Monoclinic Pt3Si2Ge2 from first principles

Pt3Si2Ge2 was built from Ni3Si4 (R-3m) by replacing 50% of the Si by Ge in an ordered pattern, then replacing Ni by Pt.

r2SCAN: meta-GGA DFT (VASP), gave the structure
MACE-MPA-0: machine-learned potential, relaxed for itself

Computing times, on virtual CPUs of a shared Intel Xeon server
Method | k-points | One run
r2SCAN (VASP) | 12×12×5 | not given
r2SCAN (GPAW) | 12×12×5 | 5.9 min on 8 CPUs
mBEEF (VASP) | 12×12×5 | not given
HSE06 (VASP) | 10×10×4 | not given
MACE-MPA-0 | n/a | under 1 s on 1 CPU
One run is the wall time to compute the 7-atom cell from scratch, at fixed geometry with those k-points, plus any analysis of its bands, orbitals and charges, which differs between methods. HSE06 (VASP) takes its exact exchange from every second k-point along each axis.

The density of states is a broadened average over interpolated bands, and can be 20% or more from the value at the Fermi level itself.

data_Pt3Si2Ge2
_symmetry_space_group_name_H-M 'Cm'
_symmetry_Int_Tables_number 8
_cell_length_a 7.072
_cell_length_b 3.803
_cell_length_c 9.207
_cell_angle_alpha 90
_cell_angle_beta 107.47
_cell_angle_gamma 90
loop_
_atom_site_label
_atom_site_fract_x
_atom_site_fract_y
_atom_site_fract_z
Ge1 0.7799 0 0.4093
Si1 0.1778 0 0.5908
Ge2 0.6485 0 0.8589
Si2 0.3982 0 0.1309
Pt1 0.045 0 0.0091
Pt2 0.8949 0 0.6956
Pt3 0.0557 0 0.3054

Formation energy (eV/atom): r2SCAN gives −0.450, MACE-MPA-0 gives −0.453
Volume per atom (Å³): r2SCAN gives 16.87, MACE-MPA-0 gives 17.12
Bulk modulus (GPa): MACE-MPA-0 gives 133
Density of states at E_F (states/eV per atom): r2SCAN gives 0.30

It has no band gap in r2SCAN. It has none in HSE06 either.

At 0 K, MACE-MPA-0 finds no imaginary vibration in a supercell of 28 atoms.